Relaxed structures: MgHfZnGa

Biaxial strain was applied to MgHfZnGa in the (010) plane. Positive strain is tensile. Indices refer to the conventional cell of the ordered crystal (Pmmm). On the tetragonal axes of the simpler crystal in which Mg and Hf aren't told apart, (010) is of the type {100}. The atoms and the rest of the lattice relaxed, so that the only stress is the imposed one.

MgHfZnGa (Pmmm), relaxed in AM05 (VASP):
{"group": "Pmmm", "cell": {"a": 3.853, "b": 4.134, "c": 4.286}, "sites": [["Ga", "1d", 0.5, 0, 0.5], ["Hf", "1g", 0, 0.5, 0.5], ["Mg", "1a", 0, 0, 0], ["Zn", "1f", 0.5, 0.5, 0]]}

MgHfZnGa (Pmmm), relaxed in mBEEF (VASP):
{"group": "Pmmm", "cell": {"a": 3.845, "b": 4.14, "c": 4.303}, "sites": [["Ga", "1d", 0.5, 0, 0.5], ["Hf", "1g", 0, 0.5, 0.5], ["Mg", "1a", 0, 0, 0], ["Zn", "1f", 0.5, 0.5, 0]]}

MgHfZnGa (Pmmm), +0.75% biaxial strain in the (010) plane, relaxed in r2SCAN (our DFT code):
{"group": "Pmmm", "cell": {"a": 3.92, "b": 4.125, "c": 4.328}, "sites": [["Ga", "1d", 0.5, 0, 0.5], ["Hf", "1g", 0, 0.5, 0.5], ["Mg", "1a", 0, 0, 0], ["Zn", "1f", 0.5, 0.5, 0]]}

MgHfZnGa (Pmmm), +0.75% biaxial strain in the (010) plane, relaxed in PBEsol (our DFT code):
{"group": "Pmmm", "cell": {"a": 3.886, "b": 4.11, "c": 4.313}, "sites": [["Ga", "1d", 0.5, 0, 0.5], ["Hf", "1g", 0, 0.5, 0.5], ["Mg", "1a", 0, 0, 0], ["Zn", "1f", 0.5, 0.5, 0]]}

MgHfZnGa (Pmmm), +0.75% biaxial strain in the (010) plane, relaxed in AM05 (VASP):
{"group": "Pmmm", "cell": {"a": 3.882, "b": 4.113, "c": 4.318}, "sites": [["Ga", "1d", 0.5, 0, 0.5], ["Hf", "1g", 0, 0.5, 0.5], ["Mg", "1a", 0, 0, 0], ["Zn", "1f", 0.5, 0.5, 0]]}

MgHfZnGa (Pmmm), +0.75% biaxial strain in the (010) plane, relaxed in r2SCAN+SOC (our DFT code):
{"group": "Pmmm", "cell": {"a": 3.918, "b": 4.123, "c": 4.327}, "sites": [["Ga", "1d", 0.5, 0, 0.5], ["Hf", "1g", 0, 0.5, 0.5], ["Mg", "1a", 0, 0, 0], ["Zn", "1f", 0.5, 0.5, 0]]}

MgHfZnGa (Pmmm), +0.75% biaxial strain in the (010) plane, relaxed in mBEEF (VASP):
{"group": "Pmmm", "cell": {"a": 3.875, "b": 4.123, "c": 4.335}, "sites": [["Ga", "1d", 0.5, 0, 0.5], ["Hf", "1g", 0, 0.5, 0.5], ["Mg", "1a", 0, 0, 0], ["Zn", "1f", 0.5, 0.5, 0]]}

MgHfZnGa (Pmmm), +0.75% biaxial strain in the (010) plane, relaxed in HSE06 (our DFT code):
{"group": "Pmmm", "cell": {"a": 3.993, "b": 4.115, "c": 4.333}, "sites": [["Ga", "1d", 0.5, 0, 0.5], ["Hf", "1g", 0, 0.5, 0.5], ["Mg", "1a", 0, 0, 0], ["Zn", "1f", 0.5, 0.5, 0]]}

MgHfZnGa (Pmmm), +1.5% biaxial strain in the (010) plane, relaxed in r2SCAN (our DFT code):
{"group": "Pmmm", "cell": {"a": 3.949, "b": 4.103, "c": 4.36}, "sites": [["Ga", "1d", 0.5, 0, 0.5], ["Hf", "1g", 0, 0.5, 0.5], ["Mg", "1a", 0, 0, 0], ["Zn", "1f", 0.5, 0.5, 0]]}

MgHfZnGa (Pmmm), +1.5% biaxial strain in the (010) plane, relaxed in PBEsol (our DFT code):
{"group": "Pmmm", "cell": {"a": 3.915, "b": 4.088, "c": 4.346}, "sites": [["Ga", "1d", 0.5, 0, 0.5], ["Hf", "1g", 0, 0.5, 0.5], ["Mg", "1a", 0, 0, 0], ["Zn", "1f", 0.5, 0.5, 0]]}

MgHfZnGa (Pmmm), +1.5% biaxial strain in the (010) plane, relaxed in AM05 (VASP):
{"group": "Pmmm", "cell": {"a": 3.911, "b": 4.091, "c": 4.35}, "sites": [["Ga", "1d", 0.5, 0, 0.5], ["Hf", "1g", 0, 0.5, 0.5], ["Mg", "1a", 0, 0, 0], ["Zn", "1f", 0.5, 0.5, 0]]}

MgHfZnGa (Pmmm), +1.5% biaxial strain in the (010) plane, relaxed in r2SCAN+SOC (our DFT code):
{"group": "Pmmm", "cell": {"a": 3.947, "b": 4.101, "c": 4.36}, "sites": [["Ga", "1d", 0.5, 0, 0.5], ["Hf", "1g", 0, 0.5, 0.5], ["Mg", "1a", 0, 0, 0], ["Zn", "1f", 0.5, 0.5, 0]]}

MgHfZnGa (Pmmm), +1.5% biaxial strain in the (010) plane, relaxed in mBEEF (VASP):
{"group": "Pmmm", "cell": {"a": 3.904, "b": 4.116, "c": 4.367}, "sites": [["Ga", "1d", 0.5, 0, 0.5], ["Hf", "1g", 0, 0.5, 0.5], ["Mg", "1a", 0, 0, 0], ["Zn", "1f", 0.5, 0.5, 0]]}

MgHfZnGa (Pmmm), +1.5% biaxial strain in the (010) plane, relaxed in HSE06 (our DFT code):
{"group": "Pmmm", "cell": {"a": 4.023, "b": 4.095, "c": 4.366}, "sites": [["Ga", "1d", 0.5, 0, 0.5], ["Hf", "1g", 0, 0.5, 0.5], ["Mg", "1a", 0, 0, 0], ["Zn", "1f", 0.5, 0.5, 0]]}

MgHfZnGa (Pmmm), +2.25% biaxial strain in the (010) plane, relaxed in r2SCAN (our DFT code):
{"group": "Pmmm", "cell": {"a": 3.978, "b": 4.082, "c": 4.392}, "sites": [["Ga", "1d", 0.5, 0, 0.5], ["Hf", "1g", 0, 0.5, 0.5], ["Mg", "1a", 0, 0, 0], ["Zn", "1f", 0.5, 0.5, 0]]}

MgHfZnGa (Pmmm), +2.25% biaxial strain in the (010) plane, relaxed in PBEsol (our DFT code):
{"group": "Pmmm", "cell": {"a": 3.944, "b": 4.067, "c": 4.378}, "sites": [["Ga", "1d", 0.5, 0, 0.5], ["Hf", "1g", 0, 0.5, 0.5], ["Mg", "1a", 0, 0, 0], ["Zn", "1f", 0.5, 0.5, 0]]}

MgHfZnGa (Pmmm), +2.25% biaxial strain in the (010) plane, relaxed in AM05 (VASP):
{"group": "Pmmm", "cell": {"a": 3.94, "b": 4.069, "c": 4.382}, "sites": [["Ga", "1d", 0.5, 0, 0.5], ["Hf", "1g", 0, 0.5, 0.5], ["Mg", "1a", 0, 0, 0], ["Zn", "1f", 0.5, 0.5, 0]]}

MgHfZnGa (Pmmm), +2.25% biaxial strain in the (010) plane, relaxed in r2SCAN+SOC (our DFT code):
{"group": "Pmmm", "cell": {"a": 3.976, "b": 4.08, "c": 4.392}, "sites": [["Ga", "1d", 0.5, 0, 0.5], ["Hf", "1g", 0, 0.5, 0.5], ["Mg", "1a", 0, 0, 0], ["Zn", "1f", 0.5, 0.5, 0]]}

MgHfZnGa (Pmmm), +2.25% biaxial strain in the (010) plane, relaxed in mBEEF (VASP):
{"group": "Pmmm", "cell": {"a": 3.933, "b": 4.096, "c": 4.4}, "sites": [["Ga", "1d", 0.5, 0, 0.5], ["Hf", "1g", 0, 0.5, 0.5], ["Mg", "1a", 0, 0, 0], ["Zn", "1f", 0.5, 0.5, 0]]}

MgHfZnGa (Pmmm), +2.25% biaxial strain in the (010) plane, relaxed in HSE06 (our DFT code):
{"group": "Pmmm", "cell": {"a": 4.053, "b": 4.076, "c": 4.398}, "sites": [["Ga", "1d", 0.5, 0, 0.5], ["Hf", "1g", 0, 0.5, 0.5], ["Mg", "1a", 0, 0, 0], ["Zn", "1f", 0.5, 0.5, 0]]}

MgHfZnGa (Pmmm), +2.25% biaxial strain in the (010) plane, other dimensions held, relaxed in r2SCAN (our DFT code):
{"group": "Pmmm", "cell": {"a": 3.978, "b": 4.146, "c": 4.392}, "sites": [["Ga", "1d", 0.5, 0, 0.5], ["Hf", "1g", 0, 0.5, 0.5], ["Mg", "1a", 0, 0, 0], ["Zn", "1f", 0.5, 0.5, 0]]}

MgHfZnGa (Pmmm), +2.25% biaxial strain in the (010) plane, other dimensions held, relaxed in PBEsol (our DFT code):
{"group": "Pmmm", "cell": {"a": 3.944, "b": 4.132, "c": 4.378}, "sites": [["Ga", "1d", 0.5, 0, 0.5], ["Hf", "1g", 0, 0.5, 0.5], ["Mg", "1a", 0, 0, 0], ["Zn", "1f", 0.5, 0.5, 0]]}

MgHfZnGa (Pmmm), +2.25% biaxial strain in the (010) plane, other dimensions held, relaxed in AM05 (VASP):
{"group": "Pmmm", "cell": {"a": 3.94, "b": 4.134, "c": 4.382}, "sites": [["Ga", "1d", 0.5, 0, 0.5], ["Hf", "1g", 0, 0.5, 0.5], ["Mg", "1a", 0, 0, 0], ["Zn", "1f", 0.5, 0.5, 0]]}

MgHfZnGa (Pmmm), +2.25% biaxial strain in the (010) plane, other dimensions held, relaxed in r2SCAN+SOC (our DFT code):
{"group": "Pmmm", "cell": {"a": 3.976, "b": 4.144, "c": 4.392}, "sites": [["Ga", "1d", 0.5, 0, 0.5], ["Hf", "1g", 0, 0.5, 0.5], ["Mg", "1a", 0, 0, 0], ["Zn", "1f", 0.5, 0.5, 0]]}

MgHfZnGa (Pmmm), +2.25% biaxial strain in the (010) plane, other dimensions held, relaxed in mBEEF (VASP):
{"group": "Pmmm", "cell": {"a": 3.933, "b": 4.139, "c": 4.4}, "sites": [["Ga", "1d", 0.5, 0, 0.5], ["Hf", "1g", 0, 0.5, 0.5], ["Mg", "1a", 0, 0, 0], ["Zn", "1f", 0.5, 0.5, 0]]}

MgHfZnGa (Pmmm), +2.25% biaxial strain in the (010) plane, other dimensions held, relaxed in HSE06 (our DFT code):
{"group": "Pmmm", "cell": {"a": 4.053, "b": 4.135, "c": 4.398}, "sites": [["Ga", "1d", 0.5, 0, 0.5], ["Hf", "1g", 0, 0.5, 0.5], ["Mg", "1a", 0, 0, 0], ["Zn", "1f", 0.5, 0.5, 0]]}
